Relaxed structures: K3MgZn2As3O12

In K3MgZn2As3O12, every As atom was replaced by P or Sb. Each began in the structure of K3MgZn2As3O12, and the atoms and the lattice relaxed within its symmetry.

K3MgZn2As3O12 (C2), relaxed in PBEsol (VASP):
{"group": "C2", "cell": {"a": 17.66, "b": 7.763, "c": 5.587, "beta": 108.44}, "sites": [["As", "2b", 0, 0.0869, 0.5], ["As", "4c", 0.1679, 0.5816, 0.1693], ["K", "2a", 0, 0.3328, 0], ["K", "4c", 0.166, 0.8333, 0.6681], ["Mg", "2a", 0, 0.8339, 0], ["O", "4c", 0.0385, 0.9659, 0.7654], ["O", "4c", 0.0756, 0.2067, 0.4533], ["O", "4c", 0.0925, 0.7048, 0.2067], ["O", "4c", 0.1265, 0.4603, 0.9036], ["O", "4c", 0.2087, 0.4648, 0.4399], ["O", "4c", 0.244, 0.6975, 0.1186], ["Zn", "4c", 0.1672, 0.3332, 0.6687]]}

K3MgZn2P3O12 (C2), held on the lattice of K3MgZn2As3O12, relaxed in PBEsol (VASP):
{"group": "C2", "cell": {"a": 17.66, "b": 7.763, "c": 5.586, "beta": 108.44}, "sites": [["K", "2a", 0, 0.3239, 0], ["K", "4c", 0.1698, 0.8384, 0.6732], ["Mg", "2a", 0, 0.8347, 0], ["O", "4c", 0.0241, 0.9747, 0.7408], ["O", "4c", 0.0719, 0.202, 0.4952], ["O", "4c", 0.0959, 0.6985, 0.1648], ["O", "4c", 0.1433, 0.4478, 0.9619], ["O", "4c", 0.1953, 0.4879, 0.441], ["O", "4c", 0.2397, 0.6876, 0.1553], ["P", "2b", 0, 0.088, 0.5], ["P", "4c", 0.1681, 0.5809, 0.1807], ["Zn", "4c", 0.1673, 0.3339, 0.6791]]}
